Relaxed structures: Al2Cu

In Al2Cu, every Al atom was replaced by In, Sn or Pt. Each began in the structure of Al2Cu, and the atoms and the lattice relaxed within its symmetry.

Al2Cu (C2/c), relaxed in r2SCAN (our DFT code):
{"group": "C2/c", "cell": {"a": 4.631, "b": 8.162, "c": 4.832, "beta": 110.55}, "sites": [["Al", "4e", 0, 0.0778, 0.25], ["Al", "4e", 0, 0.2599, 0.75], ["Cu", "4e", 0, 0.4139, 0.25]]}

Al2Cu (C2/c), relaxed in PBEsol (our DFT code):
{"group": "C2/c", "cell": {"a": 4.632, "b": 8.161, "c": 4.834, "beta": 110.55}, "sites": [["Al", "4e", 0, 0.0773, 0.25], ["Al", "4e", 0, 0.261, 0.75], ["Cu", "4e", 0, 0.4143, 0.25]]}

Al2Cu (C2/c), relaxed in OFR2 (VASP):
{"group": "C2/c", "cell": {"a": 4.618, "b": 8.137, "c": 4.816, "beta": 110.5}, "sites": [["Al", "4e", 0, 0.0777, 0.25], ["Al", "4e", 0, 0.2598, 0.75], ["Cu", "4e", 0, 0.4139, 0.25]]}

Al2Cu (C2/c), relaxed in r2SCAN+SOC (our DFT code):
{"group": "C2/c", "cell": {"a": 4.634, "b": 8.171, "c": 4.829, "beta": 110.6}, "sites": [["Al", "4e", 0, 0.0778, 0.25], ["Al", "4e", 0, 0.26, 0.75], ["Cu", "4e", 0, 0.414, 0.25]]}

Al2Cu (C2/c), relaxed in HSE06 (our DFT code):
{"group": "C2/c", "cell": {"a": 4.722, "b": 8.248, "c": 4.823, "beta": 110.17}, "sites": [["Al", "4e", 0, 0.0793, 0.25], ["Al", "4e", 0, 0.2597, 0.75], ["Cu", "4e", 0, 0.4156, 0.25]]}

Al2Cu (C2/c), relaxed in HSE12 (our DFT code):
{"group": "C2/c", "cell": {"a": 4.722, "b": 8.246, "c": 4.82, "beta": 110.17}, "sites": [["Al", "4e", 0, 0.0795, 0.25], ["Al", "4e", 0, 0.2593, 0.75], ["Cu", "4e", 0, 0.4157, 0.25]]}

In2Cu (C2/c), unstable to distortion according to a learned potential, relaxed in r2SCAN (our DFT code):
{"group": "C2/c", "cell": {"a": 4.686, "b": 9.919, "c": 5.731, "beta": 113.96}, "sites": [["Cu", "4e", 0, 0.3748, 0.25], ["In", "4e", 0, 0.0339, 0.25], ["In", "4e", 0, 0.2836, 0.75]]}

In2Cu (C2/c), unstable to distortion according to a learned potential, relaxed in PBEsol (our DFT code):
{"group": "C2/c", "cell": {"a": 4.682, "b": 9.772, "c": 5.671, "beta": 114.13}, "sites": [["Cu", "4e", 0, 0.3756, 0.25], ["In", "4e", 0, 0.0354, 0.25], ["In", "4e", 0, 0.2841, 0.75]]}

In2Cu (C2/c), unstable to distortion according to a learned potential, relaxed in r2SCAN+SOC (our DFT code):
{"group": "C2/c", "cell": {"a": 4.686, "b": 9.912, "c": 5.729, "beta": 113.97}, "sites": [["Cu", "4e", 0, 0.3746, 0.25], ["In", "4e", 0, 0.0337, 0.25], ["In", "4e", 0, 0.2838, 0.75]]}

In2Cu (C2/c), unstable to distortion according to a learned potential, relaxed in HSE06 (our DFT code):
{"group": "C2/c", "cell": {"a": 4.79, "b": 9.564, "c": 5.918, "beta": 113.87}, "sites": [["Cu", "4e", 0, 0.3751, 0.25], ["In", "4e", 0, 0.0363, 0.25], ["In", "4e", 0, 0.2863, 0.75]]}

In2Cu (C2/c), unstable to distortion according to a learned potential, relaxed in HSE12 (our DFT code):
{"group": "C2/c", "cell": {"a": 4.795, "b": 9.535, "c": 5.907, "beta": 113.94}, "sites": [["Cu", "4e", 0, 0.3751, 0.25], ["In", "4e", 0, 0.0367, 0.25], ["In", "4e", 0, 0.2866, 0.75]]}

Sn2Cu (C2/c), unstable to distortion according to a learned potential, relaxed in r2SCAN (our DFT code):
{"group": "C2/c", "cell": {"a": 6.622, "b": 11.496, "c": 4.312, "beta": 126.36}, "sites": [["Cu", "4e", 0, 0.0513, 0.75], ["Sn", "4e", 0, 0.1876, 0.25], ["Sn", "4e", 0, 0.4025, 0.75]]}

Sn2Cu (C2/c), unstable to distortion according to a learned potential, relaxed in PBEsol (our DFT code):
{"group": "C2/c", "cell": {"a": 6.606, "b": 11.42, "c": 4.284, "beta": 126.97}, "sites": [["Cu", "4e", 0, 0.051, 0.75], ["Sn", "4e", 0, 0.1866, 0.25], ["Sn", "4e", 0, 0.4005, 0.75]]}

Sn2Cu (C2/c), unstable to distortion according to a learned potential, relaxed in r2SCAN+SOC (our DFT code):
{"group": "C2/c", "cell": {"a": 6.624, "b": 11.489, "c": 4.311, "beta": 126.35}, "sites": [["Cu", "4e", 0, 0.0513, 0.75], ["Sn", "4e", 0, 0.1877, 0.25], ["Sn", "4e", 0, 0.4027, 0.75]]}

Sn2Cu (C2/c), unstable to distortion according to a learned potential, relaxed in HSE06 (our DFT code):
{"group": "C2/c", "cell": {"a": 6.717, "b": 11.555, "c": 4.344, "beta": 127.75}, "sites": [["Cu", "4e", 0, 0.0508, 0.75], ["Sn", "4e", 0, 0.1865, 0.25], ["Sn", "4e", 0, 0.4003, 0.75]]}

Sn2Cu (C2/c), unstable to distortion according to a learned potential, relaxed in HSE12 (our DFT code):
{"group": "C2/c", "cell": {"a": 6.701, "b": 11.54, "c": 4.34, "beta": 127.68}, "sites": [["Cu", "4e", 0, 0.0507, 0.75], ["Sn", "4e", 0, 0.1867, 0.25], ["Sn", "4e", 0, 0.4, 0.75]]}

Pt2Cu (C2/c), relaxed in r2SCAN (our DFT code):
{"group": "C2/c", "cell": {"a": 4.699, "b": 8.199, "c": 4.688, "beta": 109.32}, "sites": [["Cu", "4e", 0, 0.4178, 0.25], ["Pt", "4e", 0, 0.082, 0.25], ["Pt", "4e", 0, 0.253, 0.75]]}

Pt2Cu (C2/c), relaxed in PBEsol (our DFT code):
{"group": "C2/c", "cell": {"a": 4.673, "b": 8.145, "c": 4.665, "beta": 109.29}, "sites": [["Cu", "4e", 0, 0.4179, 0.25], ["Pt", "4e", 0, 0.0822, 0.25], ["Pt", "4e", 0, 0.2528, 0.75]]}

Pt2Cu (C2/c), relaxed in OFR2 (VASP):
{"group": "C2/c", "cell": {"a": 4.68, "b": 8.161, "c": 4.673, "beta": 109.31}, "sites": [["Cu", "4e", 0, 0.4182, 0.25], ["Pt", "4e", 0, 0.0822, 0.25], ["Pt", "4e", 0, 0.253, 0.75]]}

Pt2Cu (C2/c), relaxed in r2SCAN+SOC (our DFT code):
{"group": "C2/c", "cell": {"a": 4.698, "b": 8.179, "c": 4.699, "beta": 109.41}, "sites": [["Cu", "4e", 0, 0.4175, 0.75], ["Pt", "4e", 0, 0.0821, 0.75], ["Pt", "4e", 0, 0.2531, 0.25]]}

Pt2Cu (C2/c), relaxed in HSE06 (our DFT code):
{"group": "C2/c", "cell": {"a": 4.701, "b": 8.239, "c": 4.666, "beta": 109.25}, "sites": [["Cu", "4e", 0, 0.4185, 0.25], ["Pt", "4e", 0, 0.0824, 0.25], ["Pt", "4e", 0, 0.2507, 0.75]]}

Pt2Cu (C2/c), relaxed in HSE12 (our DFT code):
{"group": "C2/c", "cell": {"a": 4.698, "b": 8.247, "c": 4.655, "beta": 109.23}, "sites": [["Cu", "4e", 0, 0.4186, 0.25], ["Pt", "4e", 0, 0.0823, 0.25], ["Pt", "4e", 0, 0.2504, 0.75]]}

Pt2Cu (C2/c), held on the lattice of Al2Cu, relaxed in r2SCAN (our DFT code):
{"group": "C2/c", "cell": {"a": 4.63, "b": 8.167, "c": 4.831, "beta": 110.59}, "sites": [["Cu", "4e", 0, 0.4165, 0.25], ["Pt", "4e", 0, 0.0818, 0.25], ["Pt", "4e", 0, 0.2516, 0.75]]}

Pt2Cu (C2/c), held on the lattice of Al2Cu, relaxed in PBEsol (our DFT code):
{"group": "C2/c", "cell": {"a": 4.632, "b": 8.161, "c": 4.834, "beta": 110.55}, "sites": [["Cu", "4e", 0, 0.4167, 0.25], ["Pt", "4e", 0, 0.0821, 0.25], ["Pt", "4e", 0, 0.2512, 0.75]]}

Pt2Cu (C2/c), held on the lattice of Al2Cu, relaxed in r2SCAN+SOC (our DFT code):
{"group": "C2/c", "cell": {"a": 4.633, "b": 8.173, "c": 4.829, "beta": 110.61}, "sites": [["Cu", "4e", 0, 0.4165, 0.25], ["Pt", "4e", 0, 0.0817, 0.25], ["Pt", "4e", 0, 0.2516, 0.75]]}

Pt2Cu (C2/c), held on the lattice of Al2Cu, relaxed in HSE06 (our DFT code):
{"group": "C2/c", "cell": {"a": 4.72, "b": 8.25, "c": 4.825, "beta": 110.19}, "sites": [["Cu", "4e", 0, 0.4174, 0.25], ["Pt", "4e", 0, 0.0829, 0.25], ["Pt", "4e", 0, 0.2498, 0.75]]}

Pt2Cu (C2/c), held on the lattice of Al2Cu, relaxed in HSE12 (our DFT code):
{"group": "C2/c", "cell": {"a": 4.721, "b": 8.25, "c": 4.821, "beta": 110.19}, "sites": [["Cu", "4e", 0, 0.4175, 0.25], ["Pt", "4e", 0, 0.0829, 0.25], ["Pt", "4e", 0, 0.2496, 0.75]]}
